Monoclinic ZrSc2Fe3Pt6 from first principles

This crystal was built from ScFePt2 (P4/mmm) by replacing 33.3% of the Sc by Zr in an ordered pattern.

How was it computed?
The geometry is from r2SCAN (our DFT code, 500 eV cutoff) under symmetry constraints. Values from the hybrid HSE06 (our DFT code) and PBEsol (our DFT code) follow a separate relaxation.

Computing times, on virtual CPUs of a shared Intel Xeon server
Method | k-points | One run
r2SCAN (our DFT code) | 7×7×5 | 3 min on 4 CPUs
PBEsol (our DFT code) | 7×7×5 | 2.3 min on 2 CPUs
r2SCAN+rVV10 (our DFT code) | 7×7×5 | 2 min on 2 CPUs
SCAN+rVV10 (VASP) | 7×7×5 | not given
HISS (our DFT code) | 7×7×5 | 2.9 min on 16 CPUs
HSE06 (our DFT code) | 7×7×5 | 3.2 min on 16 CPUs
PBEsol+DMFT (w2dynamics) | 8×8×6 | not given
One run is the wall time to compute the 12-atom cell from scratch, at fixed geometry with those k-points, plus any analysis of its bands, orbitals and charges, which differs between methods. DMFT's k-points and times are for primitive cells, which can have fewer atoms, and one run covers its bands and all the iterations of its loop.

r2SCAN tends to overstate a metal's moments. HSE06 tends to make a metal's bands too wide and its moments too large, so a GGA is often nearer to measurement. Bulk ZrSc2Fe3Pt6 was computed with parallel spins. At its relaxed geometry under PBEsol, the lower of two antiparallel starts ends about 105 meV per magnetic atom higher, and no other order was tried.

Where are the atoms?
The crystal is monoclinic (C2/m). Its primitive cell in POSCAR format:
ZrSc2Fe3Pt6
1.0
3.995 -0.0006 3.8686
-0.0006 3.995 3.8686
-3.9933 -3.9933 3.8674
Zr Sc Fe Pt
1 2 3 6
Direct
0 0 0
0.332 0.332 0.3335
0.668 0.668 0.6665
0.1665 0.1665 0.6669
0.5 0.5 0
0.8335 0.8335 0.3331
0 0.5 0
0.3342 0.8321 0.3345
0.6658 0.1679 0.6655
0.5 0 0
0.8321 0.3342 0.3345
0.1679 0.6658 0.6655

What does the calculation predict?
Method | Formation energy (eV/atom) | Spin moment per atom (μB) | Volume per atom (Å³) | Bulk modulus (GPa)
r2SCAN | −0.835 | 0.64 | 15.43 | n/a
HSE06 | −0.997 | 0.70 | 15.68 | n/a
PBEsol | −0.754 | 0.61 | 14.93 | 204

It has no band gap in r2SCAN. It has none in HISS or HSE06 either. The machine-learned potential PET-OMat-S disagrees on the bulk modulus, giving 139 GPa. Dynamical mean-field theory (PBEsol+DMFT in w2dynamics; U = 6.6 eV and J = 0.82 eV on Fe d) describes the paramagnet at 600 K. Such results depend on U and J. The paramagnet is a bad metal, in which d electrons of Fe scatter too strongly to form quasiparticles, so it has no mass enhancement. It has unscreened d moments of up to 2.4 μB.

What is known of its stability?
At 0 K, r2SCAN finds no imaginary vibration at the zone centre. Its r2SCAN energy of mixing from ScFePt2 and ZrFePt2 in the P4/mmm structure is −10 meV/atom.